Relaxed structures: BaH2TeO2F4

In BaH2TeO2F4, one Te atom in 4 was replaced by Al, Sb or Bi. All runs used one cell of 40 atoms, in which the atoms and the lattice relaxed.

Al substituting for Te in BaH2TeO2F4 (Pmn21), 1 in 4, spin-polarized, relaxed in HSE06:
40
Lattice="0 7.2804 4.997 0 -7.0949 4.7211 8.0598 0.0927 4.859" pbc="T T T"
Ba 0 -0.929 0.661
Al 0 2.217 1.794
F 1.217 1.041 2.425
F 0 -2.953 3.399
Ba 3.87 1.226 3.394
O 2.493 3.664 4.038
Te 4.066 -2.421 4.535
F 2.525 -0.921 4.607
F 0 -5.476 4.884
F 5.358 -0.768 4.911
F 0 1.78 5.416
H 1.659 3.544 5.41
F 3.823 -4.857 5.699
Ba 0 -1.318 5.659
F 4.236 2.331 5.837
H 2.073 -4.009 6.067
H 5.987 3.179 6.205
O 1.341 3.857 6.301
O 1.301 -3.59 6.477
O 6.759 3.598 6.615
Te 0 2.714 7.111
F 6.843 1.133 7.284
F 1.446 1.335 7.44
H 5.547 -3.104 7.554
F 3.828 -1.415 7.7
H 2.513 4.084 7.692
F 4.231 5.773 7.838
H 2.011 -3.277 7.885
H 6.049 3.911 8.023
F 0 -1.395 8.075
Ba 4.189 1.319 8.253
O 5.204 -3.462 8.39
O 2.856 3.726 8.528
O 5.566 3.757 8.897
Te 3.993 -2.328 9.394
F 5.535 -0.828 9.466
F 2.701 -0.675 9.77
H 6.4 3.636 10.269
O 6.719 3.949 11.16
F 6.614 1.428 12.299

Al substituting for Te in BaH2TeO2F4 (Pmn21), 1 in 4, spin-polarized, relaxed in PBEsol:
40
Lattice="0 7.1235 4.8351 0 -7.0141 4.6727 7.9274 0.0547 4.7539" pbc="T T T"
Ba 0 -0.937 0.756
Al 0 2.191 1.756
F 1.221 1.009 2.372
Ba 3.835 1.134 3.335
F 0 -2.863 3.406
O 2.429 3.52 3.936
Te 3.979 -2.44 4.487
F 2.435 -0.876 4.549
F 0 -5.387 4.778
F 5.273 -0.724 4.863
F 0 1.711 5.189
H 1.689 3.479 5.159
Ba 0 -1.204 5.623
F 3.679 -4.691 5.653
F 4.249 2.378 5.735
H 2.106 -3.986 5.989
H 5.821 3.083 6.07
O 1.36 3.769 6.125
O 1.325 -3.538 6.417
O 6.602 3.531 6.498
Te 0 2.624 6.932
F 6.707 1.064 7.126
F 1.431 1.156 7.213
H 5.502 -3.169 7.36
H 2.426 3.9 7.441
F 3.77 -1.474 7.506
H 1.902 -3.357 7.646
F 4.157 5.595 7.588
H 6.026 3.712 7.728
F 0 -1.538 7.995
Ba 4.093 1.188 8.089
O 5.168 -3.527 8.23
O 2.76 3.542 8.311
O 5.498 3.575 8.69
Te 3.949 -2.386 9.241
F 5.493 -0.821 9.303
F 2.655 -0.669 9.617
H 6.238 3.534 9.913
O 6.568 3.824 10.879
F 6.496 1.211 11.967

Al substituting for Te in BaH2TeO2F4 (Pmn21), 1 in 4, spin-polarized, relaxed in r2SCAN:
40
Lattice="0 7.1504 4.8594 0 -7.0561 4.7192 7.9845 0.0471 4.7893" pbc="T T T"
Ba 0 -0.941 0.789
Al 0 2.243 1.712
F 1.216 1.064 2.359
Ba 3.842 1.133 3.3
F 0 -2.874 3.385
O 2.469 3.544 3.94
Te 4.016 -2.458 4.544
F 2.483 -0.918 4.568
F 0 -5.441 4.804
F 5.305 -0.757 4.91
F 0 1.713 5.254
H 1.654 3.427 5.266
F 3.808 -4.789 5.654
Ba 0 -1.226 5.675
F 4.176 2.314 5.725
H 2.078 -3.983 5.983
H 5.907 3.12 6.054
O 1.353 3.734 6.178
O 1.309 -3.541 6.382
O 6.676 3.562 6.452
Te 0 2.602 6.991
F 6.769 1.111 7.148
F 1.414 1.143 7.254
H 5.512 -3.161 7.488
F 3.787 -1.517 7.607
H 2.472 3.943 7.558
F 4.197 5.587 7.677
H 1.984 -3.304 7.787
H 6 3.799 7.857
F 0 -1.584 8.084
Ba 4.143 1.18 8.089
O 5.202 -3.537 8.332
O 2.783 3.566 8.402
O 5.516 3.591 8.73
Te 3.968 -2.411 9.333
F 5.501 -0.871 9.357
F 2.68 -0.71 9.699
H 6.33 3.474 10.055
O 6.631 3.781 10.967
F 6.571 1.19 12.043

Sb substituting for Te in BaH2TeO2F4 (Pmn21), 1 in 4, spin-polarized, relaxed in HSE06:
40
Lattice="0 7.0778 4.7683 0 -7.0499 4.7267 8.3521 0.014 4.7475" pbc="T T T"
Ba 0 -1.049 0.795
Sb 0 2.557 2.232
F 1.383 1.032 2.572
F 0 -2.006 3.16
Ba 4.166 1.082 3.201
F 0 4.541 3.337
Te 4.178 -2.491 4.591
F 2.782 -0.906 4.75
F 5.611 -0.929 4.78
F 0 -5.433 5.197
F 0 1.671 5.229
H 1.794 -3.825 5.324
H 1.724 3.253 5.273
Ba 0 -1.049 5.453
F 4.215 2.144 5.604
O 1.432 -3.38 6.107
O 1.398 3.604 6.123
Te 0 2.498 6.986
F 1.371 0.921 7.151
F 6.969 1.046 7.32
H 2.437 -3.225 7.637
H 5.901 -3.191 7.614
F 4.149 -1.61 7.597
H 2.451 3.873 7.635
F 4.203 5.454 7.617
H 5.916 3.838 7.658
Ba 4.186 1.096 7.949
O 5.559 -3.564 8.447
O 2.785 -3.579 8.48
O 2.793 3.5 8.467
O 5.567 3.485 8.501
Te 4.175 -2.477 9.339
F 2.741 -0.915 9.528
F 5.571 -0.892 9.498
H 6.628 3.267 10.021
H 6.558 -3.811 10.072
F 4.137 2.158 10.352
O 6.92 -3.366 10.855
O 6.954 3.618 10.87
F 6.982 0.935 11.899

Sb substituting for Te in BaH2TeO2F4 (Pmn21), 1 in 4, spin-polarized, relaxed in PBEsol:
40
Lattice="0 6.9465 4.6591 0 -6.9272 4.6303 8.2327 0.0097 4.6447" pbc="T T T"
Ba 0 -0.971 0.818
Sb 0 2.522 2.208
F 1.376 0.932 2.49
F 0 -2.156 3.165
Ba 4.135 0.987 3.155
F 0 4.456 3.331
Te 4.115 -2.513 4.541
F 2.708 -0.859 4.677
F 5.554 -0.871 4.697
F 0 -5.279 5.01
F 0 1.71 5.049
H 1.758 -3.68 5.142
H 1.721 3.257 5.104
Ba 0 -0.965 5.397
F 4.088 -4.709 5.518
F 4.145 2.228 5.532
O 1.449 -3.264 5.993
O 1.425 3.626 5.987
Te 0 2.523 6.866
F 1.394 0.88 6.994
F 6.857 0.942 7.135
H 2.39 -3.239 7.422
H 5.84 -3.205 7.414
F 4.103 -1.651 7.387
H 2.392 3.732 7.428
H 5.843 3.697 7.436
F 4.13 5.285 7.401
Ba 4.098 0.997 7.8
O 2.71 -3.606 8.302
O 5.533 -3.589 8.285
O 2.699 3.348 8.3
O 5.523 3.331 8.316
Te 4.118 -2.503 9.186
F 2.678 -0.861 9.341
F 5.525 -0.85 9.322
H 6.511 3.266 9.749
H 6.475 -3.67 9.786
O 6.784 -3.255 10.638
O 6.808 3.635 10.631
F 6.839 0.89 11.639

Sb substituting for Te in BaH2TeO2F4 (Pmn21), 1 in 4, spin-polarized, relaxed in r2SCAN:
40
Lattice="0 7.016 4.7189 0 -7.0008 4.6962 8.2546 0.0076 4.7075" pbc="T T T"
Ba 0 -0.995 0.792
Sb 0 2.541 2.233
F 1.369 0.975 2.532
F 0 -2.1 3.156
Ba 4.141 1.019 3.156
F 0 4.534 3.308
Te 4.127 -2.518 4.591
F 2.728 -0.884 4.736
F 5.558 -0.897 4.761
F 0 -5.359 5.135
F 0 1.686 5.167
H 1.699 3.231 5.201
H 1.76 -3.799 5.263
Ba 0 -1.009 5.441
F 4.169 2.19 5.554
O 1.436 -3.349 6.065
O 1.404 3.611 6.053
Te 0 2.522 6.947
F 1.384 0.898 7.097
F 6.885 0.982 7.24
H 5.835 -3.171 7.549
F 4.104 -1.645 7.53
F 4.15 5.364 7.541
H 2.419 -3.228 7.559
H 2.42 3.837 7.56
H 5.836 3.781 7.57
Ba 4.114 1.026 7.863
O 2.736 -3.603 8.409
O 5.524 -3.578 8.382
O 2.73 3.43 8.393
O 5.519 3.405 8.42
Te 4.128 -2.51 9.298
F 5.526 -0.877 9.443
F 2.697 -0.889 9.468
H 6.556 3.238 9.908
H 6.495 -3.791 9.971
F 4.085 2.197 10.262
O 6.819 -3.341 10.773
O 6.851 3.618 10.761
F 6.871 0.906 11.805

Bi substituting for Te in BaH2TeO2F4 (Pmn21), 1 in 4, spin-polarized, relaxed in HSE06:
40
Lattice="0 7.1128 4.7998 0 -7.0519 4.7085 8.3839 0.0305 4.7541" pbc="T T T"
Ba 0 -1.031 0.821
Bi 0 2.568 2.322
F 1.429 0.932 2.684
F 0 -2.056 3.163
Ba 4.201 1.086 3.228
F 0 4.526 3.474
Te 4.201 -2.49 4.581
F 2.817 -0.907 4.748
F 5.635 -0.93 4.761
F 0 -5.471 5.141
F 0 1.765 5.183
H 1.81 -3.739 5.303
H 1.736 3.299 5.302
Ba 0 -0.982 5.389
F 4.226 2.147 5.629
O 1.488 -3.279 6.098
O 1.408 3.647 6.151
Te 0 2.532 6.99
F 1.361 0.948 7.092
F 6.955 0.962 7.438
H 2.483 -3.207 7.607
H 5.92 -3.174 7.62
F 4.166 -1.595 7.593
F 4.218 5.487 7.638
H 2.464 3.908 7.665
H 5.901 3.876 7.653
Ba 4.183 1.116 7.982
O 2.798 -3.565 8.462
O 5.576 -3.547 8.452
O 2.808 3.536 8.498
O 5.586 3.517 8.508
Te 4.182 -2.46 9.335
F 2.749 -0.899 9.515
F 5.567 -0.876 9.502
H 6.574 -3.709 10.058
H 6.648 3.329 10.057
F 4.158 2.178 10.383
O 6.896 -3.249 10.852
O 6.976 3.677 10.905
F 7.022 0.978 11.846

Bi substituting for Te in BaH2TeO2F4 (Pmn21), 1 in 4, spin-polarized, relaxed in PBEsol:
40
Lattice="0 6.9854 4.6761 0 -6.9301 4.5938 8.246 0.0277 4.6349" pbc="T T T"
Ba 0 -0.94 0.835
Bi 0 2.539 2.331
F 1.41 0.834 2.588
F 0 -2.223 3.169
Ba 4.15 0.989 3.165
F 0 4.597 3.361
Te 4.124 -2.518 4.52
F 2.729 -0.872 4.66
F 5.555 -0.869 4.685
F 0 -5.291 4.96
F 0 1.8 4.984
H 1.769 -3.645 5.109
H 1.728 3.305 5.111
Ba 0 -0.92 5.354
F 4.098 -4.724 5.49
F 4.148 2.234 5.531
O 1.512 -3.187 5.957
O 1.426 3.678 5.989
F 1.393 0.925 6.921
Te 0 2.571 6.863
F 6.836 0.861 7.223
H 2.427 -3.217 7.365
H 5.839 -3.189 7.373
F 4.1 -1.634 7.359
H 5.819 3.741 7.406
H 2.407 3.769 7.414
F 4.146 5.324 7.4
Ba 4.096 1.016 7.8
O 5.528 -3.576 8.241
O 2.704 -3.59 8.26
O 2.718 3.381 8.282
O 5.542 3.368 8.301
Te 4.122 -2.49 9.155
F 2.691 -0.842 9.32
F 5.517 -0.845 9.295
H 6.477 -3.617 9.744
H 6.518 3.333 9.746
O 6.734 -3.159 10.592
O 6.82 3.706 10.624
F 6.853 0.952 11.556

Bi substituting for Te in BaH2TeO2F4 (Pmn21), 1 in 4, spin-polarized, relaxed in r2SCAN:
40
Lattice="0 7.0531 4.7416 0 -7.0019 4.6651 8.2711 0.0256 4.7034" pbc="T T T"
Ba 0 -0.96 0.826
Bi 0 2.567 2.359
F 1.407 0.867 2.65
F 0 -2.17 3.162
Ba 4.166 1.018 3.172
F 0 4.612 3.389
Te 4.144 -2.523 4.572
F 2.757 -0.898 4.722
F 5.573 -0.898 4.746
F 0 -5.368 5.088
F 0 1.788 5.102
H 1.76 -3.738 5.229
H 1.711 3.279 5.219
Ba 0 -0.947 5.38
F 4.17 2.195 5.562
O 1.496 -3.254 6.034
O 1.409 3.665 6.065
Te 0 2.57 6.942
F 1.381 0.941 7.018
F 6.864 0.893 7.354
H 2.461 -3.213 7.504
H 5.836 -3.154 7.524
F 4.1 -1.63 7.509
H 5.81 3.814 7.543
F 4.171 5.398 7.547
H 2.435 3.874 7.562
Ba 4.106 1.044 7.875
O 2.733 -3.593 8.371
O 5.522 -3.563 8.354
O 5.538 3.435 8.41
O 2.749 3.464 8.392
Te 4.127 -2.498 9.275
F 2.698 -0.872 9.45
F 5.514 -0.873 9.426
H 6.511 -3.713 9.932
H 6.56 3.304 9.922
F 4.101 2.22 10.266
O 6.775 -3.228 10.737
O 6.863 3.691 10.768
F 6.89 0.966 11.722
